Relaxed structures: BaTe

Films of BaTe with (110) faces were cut to different thicknesses. Each has the bulk's composition, and bare surfaces. The in-plane lattice was held at the bulk's, and all atoms relaxed.

The (110) surface of BaTe (Fm-3m), 5.0 Å film, relaxed in PBE (GPAW):
4
Lattice="5.0017 0 0 0 7.0735 0 0 0 15.5063" pbc="T T F"
Te 2.501 0 6.512
Ba 2.501 3.537 6.805
Ba 0 0 8.702
Te 0 3.537 8.994

The (110) surface of BaTe (Fm-3m), 7.5 Å film, relaxed in PBE (GPAW):
6
Lattice="5.0017 0 0 0 7.0735 0 0 0 18.0127" pbc="T T F"
Te 2.501 0 6.519
Ba 2.501 3.537 6.659
Ba 0 0 9.006
Te 0 3.537 9.006
Ba 2.501 3.537 11.353
Te 2.501 0 11.494

The (110) surface of BaTe (Fm-3m), 10.0 Å film, relaxed in PBE (GPAW):
8
Lattice="5.0017 0 0 0 7.0735 0 0 0 20.519" pbc="T T F"
Te 2.501 0 6.51
Ba 2.501 3.537 6.722
Ba 0 0 8.849
Te 0 3.537 8.991
Te 2.501 0 11.528
Ba 2.501 3.537 11.67
Ba 0 0 13.797
Te 0 3.537 14.009

The (110) surface of BaTe (Fm-3m), 12.5 Å film, relaxed in PBE (GPAW):
10
Lattice="5.0017 0 0 0 7.0735 0 0 0 23.0253" pbc="T T F"
Te 2.501 0 6.52
Ba 2.501 3.537 6.691
Ba 0 0 8.921
Te 0 3.537 8.988
Te 2.501 0 11.513
Ba 2.501 3.537 11.513
Te 0 3.537 14.038
Ba 0 0 14.105
Ba 2.501 3.537 16.334
Te 2.501 0 16.505
